Relaxed structures: K2NaRhH6

In K2NaRhH6, one K atom in 12 was replaced by Ca or Ba. All runs used one cell of 60 atoms, in which the atoms and the lattice relaxed.

K2NaRhH6 (P-3m1), relaxed in PBEsol:
{"group": "P-3m1", "cell": {"a": 5.786, "c": 5.643}, "sites": [["H", "6i", 0.1366, 0.2733, 0.6691], ["K", "2d", "1/3", "2/3", 0.3485], ["Na", "1a", 0, 0, 0], ["Rh", "1b", 0, 0, 0.5]]}

Ca substituting for K in K2NaRhH6 (P-3m1), 1 in 12, spin-polarized, relaxed in r2SCAN:
{"group": "P31m", "cell": {"a": 9.936, "c": 11.279}, "sites": [["Ca", "1a", 0, 0, 0.7924], ["H", "3c", 0, 0.1759, 0.6562], ["H", "3c", 0, 0.1927, 0.1684], ["H", "3c", 0, 0.4442, 0.8377], ["H", "3c", 0, 0.4696, 0.3373], ["H", "6d", 0.1362, 0.3007, 0.8349], ["H", "6d", 0.1368, 0.4679, 0.164], ["H", "6d", 0.1371, 0.4527, 0.6694], ["H", "6d", 0.138, 0.333, 0.3368], ["K", "1a", 0, 0, 0.3334], ["K", "2b", "1/3", "2/3", 0.3279], ["K", "2b", "1/3", "2/3", 0.8352], ["K", "3c", 0, 0.6472, 0.663], ["K", "3c", 0, 0.6649, 0.172], ["Na", "3c", 0, 0.3166, 0.0027], ["Na", "3c", 0, 0.3256, 0.4995], ["Rh", "3c", 0, 0.3075, 0.7511], ["Rh", "3c", 0, 0.3319, 0.2512]]}

Ca substituting for K in K2NaRhH6 (P-3m1), 1 in 12, spin-polarized, relaxed in PBEsol:
{"group": "P31m", "cell": {"a": 9.865, "c": 11.307}, "sites": [["Ca", "1a", 0, 0, 0.7931], ["H", "3c", 0, 0.1749, 0.6563], ["H", "3c", 0, 0.1913, 0.1693], ["H", "3c", 0, 0.4445, 0.837], ["H", "3c", 0, 0.4707, 0.3362], ["H", "6d", 0.1374, 0.2997, 0.8341], ["H", "6d", 0.1378, 0.4691, 0.1648], ["H", "6d", 0.1379, 0.4536, 0.6706], ["H", "6d", 0.1393, 0.3331, 0.3358], ["K", "1a", 0, 0, 0.3327], ["K", "2b", "1/3", "2/3", 0.3273], ["K", "2b", "1/3", "2/3", 0.8341], ["K", "3c", 0, 0.6475, 0.6642], ["K", "3c", 0, 0.6647, 0.1727], ["Na", "3c", 0, 0.3156, 0.0028], ["Na", "3c", 0, 0.326, 0.4992], ["Rh", "3c", 0, 0.3067, 0.7512], ["Rh", "3c", 0, 0.3319, 0.2511]]}

Ba substituting for K in K2NaRhH6 (P-3m1), 1 in 12, spin-polarized, relaxed in r2SCAN:
{"group": "P31m", "cell": {"a": 10.044, "c": 11.254}, "sites": [["Ba", "1a", 0, 0, 0.8366], ["H", "3c", 0, 0.1856, 0.6645], ["H", "3c", 0, 0.198, 0.1608], ["H", "3c", 0, 0.4626, 0.8319], ["H", "3c", 0, 0.4668, 0.3376], ["H", "6d", 0.1355, 0.46, 0.6651], ["H", "6d", 0.1363, 0.3314, 0.3346], ["H", "6d", 0.1366, 0.4709, 0.1658], ["H", "6d", 0.138, 0.3257, 0.8384], ["K", "1a", 0, 0, 0.3251], ["K", "2b", "1/3", "2/3", 0.3293], ["K", "2b", "1/3", "2/3", 0.8282], ["K", "3c", 0, 0.6559, 0.664], ["K", "3c", 0, 0.6662, 0.173], ["Na", "3c", 0, 0.3252, 0.4992], ["Na", "3c", 0, 0.3423, 0.0017], ["Rh", "3c", 0, 0.3231, 0.7509], ["Rh", "3c", 0, 0.3327, 0.2498]]}

Ba substituting for K in K2NaRhH6 (P-3m1), 1 in 12, spin-polarized, relaxed in PBEsol:
{"group": "P31m", "cell": {"a": 9.969, "c": 11.284}, "sites": [["Ba", "1a", 0, 0, 0.8346], ["H", "3c", 0, 0.184, 0.6647], ["H", "3c", 0, 0.1968, 0.1623], ["H", "3c", 0, 0.4627, 0.8311], ["H", "3c", 0, 0.4683, 0.3366], ["H", "6d", 0.1364, 0.4606, 0.6662], ["H", "6d", 0.1375, 0.3317, 0.3338], ["H", "6d", 0.1378, 0.472, 0.1666], ["H", "6d", 0.1392, 0.3247, 0.8374], ["K", "1a", 0, 0, 0.3245], ["K", "2b", "1/3", "2/3", 0.3284], ["K", "2b", "1/3", "2/3", 0.8274], ["K", "3c", 0, 0.656, 0.6653], ["K", "3c", 0, 0.6662, 0.1736], ["Na", "3c", 0, 0.3254, 0.4991], ["Na", "3c", 0, 0.3412, 0.0018], ["Rh", "3c", 0, 0.322, 0.751], ["Rh", "3c", 0, 0.3328, 0.2499]]}
